Crystal record: Pt2AgB (R3m)

The starting structure is a calculated one from the Alexandria database (agm005105425).

How was it computed?
We optimised the atoms and lattice with plane-wave r2SCAN in our DFT code, keeping the symmetry. We then ran the hybrid HSE06 (our DFT code) on the result. For comparison we relaxed it with PBEsol (our DFT code) and the machine-learned potential PET-MAD-S 1.6.

Computing times, on virtual CPUs of a shared AMD EPYC server
Method | k-points | One run
r2SCAN (our DFT code) | 14×14×14 | 1.8 min on 1 CPU
r2SCAN (VASP) | 14×14×14 | not given
PBEsol (our DFT code) | 14×14×14 | 72 s on 1 CPU
r2SCAN+rVV10 (our DFT code) | 14×14×14 | 1.9 min on 1 CPU
HSE06 (our DFT code) | 13×13×13 | 94 s on 12 CPUs
HISS (our DFT code) | 13×13×13 | 93 s on 12 CPUs
PET-MAD-S 1.6 | n/a | under 1 s on 1 CPU
One run is the wall time to compute the 4-atom cell from scratch, at fixed geometry with those k-points, plus any analysis of its bands, orbitals and charges, which differs between methods.

The Fermi velocity is from interpolated bands, which at times puts it 10 to 20% too low. HSE06 tends to make a metal's bands too wide and its moments too large, so a GGA is often nearer to measurement. The density of states is a broadened average over interpolated bands, and can be 20% or more from the value at the Fermi level itself.

Where are the atoms?
The crystal is trigonal (R3m). Its primitive cell in fractional coordinates:
a, b, c = 3.121, 3.121, 7.049 Å; α, β, γ = 102.79°, 90°, 60°
B 0.6093 0.7814 0.1721
Ag 0.4427 0.1145 0.6718
Pt 0.9997 0.0006 0.0008
Pt 0.2187 0.5626 0.3438

What does the calculation predict?
Formation energy (eV/atom): r2SCAN gives −0.118, PBEsol gives −0.095, PET-MAD-S 1.6 gives −0.141
Volume per atom (Å³): r2SCAN gives 14.37, PBEsol gives 13.97, PET-MAD-S 1.6 gives 14.49
Density of states at E_F (states/eV per atom): r2SCAN gives 0.22, HSE06 gives 0.19, PBEsol gives 0.25
Highest phonon at Γ (cm⁻¹): PBEsol gives 483, PET-MAD-S 1.6 gives 470
Mean Fermi velocity (10⁵ m/s): r2SCAN gives 7.4, HSE06 gives 8.5, PBEsol gives 7.0

It has no band gap in r2SCAN. It has none in HSE06 or HISS either.

What is known of its stability?
At 0 K, PBEsol finds almost no stiffness against one strain.